Relaxed structures: Zr3O

In Zr3O, one Zr atom in 18 was replaced by V or W. All runs used one cell of 24 atoms, in which the atoms and the lattice relaxed.

V substituting for Zr in Zr3O (P6322), 1 in 18, relaxed in PBEsol (Quantum ESPRESSO):
24
Lattice="2.7603 -4.8459 -5.1249 -5.5492 0.0164 -5.1556 2.7105 4.7923 -5.1019" pbc="T T T"
Zr -1.017 -1.658 -10.274
Zr 1.795 -0.045 -10.255
Zr -0.992 1.651 -10.291
O 2.737 -1.638 -8.973
O -0.041 3.201 -8.959
O -2.862 -1.611 -8.934
Zr -1.853 -3.185 -7.703
Zr 0.914 -1.647 -7.676
Zr -1.94 -0.045 -7.674
Zr 3.617 -0.027 -7.683
Zr 0.944 1.622 -7.703
Zr -1.885 3.154 -7.705
O -0.024 -3.228 -6.417
O -2.84 1.589 -6.428
O 2.766 1.621 -6.437
Zr 1.811 3.186 -5.159
Zr 1.768 -3.172 -5.07
Zr -0.908 -1.625 -5.11
Zr -3.695 -0.016 -5.146
Zr 1.83 -0.009 -5.077
Zr -0.986 1.645 -5.144
V 1.001 -1.74 -2.557
Zr -1.848 0.005 -2.558
Zr 0.887 1.582 -2.582

W substituting for Zr in Zr3O (P6322), 1 in 18, relaxed in PBEsol (Quantum ESPRESSO):
24
Lattice="2.7711 -4.8289 -5.1367 -5.5398 0.0163 -5.1506 2.7342 4.7974 -5.1272" pbc="T T T"
Zr -0.982 -1.653 -10.296
Zr 1.821 -0.031 -10.287
Zr -0.952 1.66 -10.312
O -2.807 -1.596 -8.967
O 2.752 -1.621 -8.99
O -0.013 3.214 -8.984
Zr -1.834 -3.169 -7.7
Zr 0.937 -1.637 -7.689
Zr -1.912 -0.032 -7.686
Zr 3.637 -0.009 -7.715
Zr 0.96 1.637 -7.724
Zr -1.865 3.162 -7.724
O -0.008 -3.213 -6.424
O -2.821 1.59 -6.442
O 2.769 1.618 -6.44
Zr -3.679 -0.032 -5.168
Zr -0.97 1.65 -5.156
Zr 1.823 3.191 -5.155
Zr 1.781 -3.17 -5.081
Zr -0.876 -1.62 -5.094
Zr 1.849 -0.002 -5.107
W 0.972 -1.667 -2.563
Zr -1.838 0.002 -2.552
Zr 0.896 1.567 -2.599
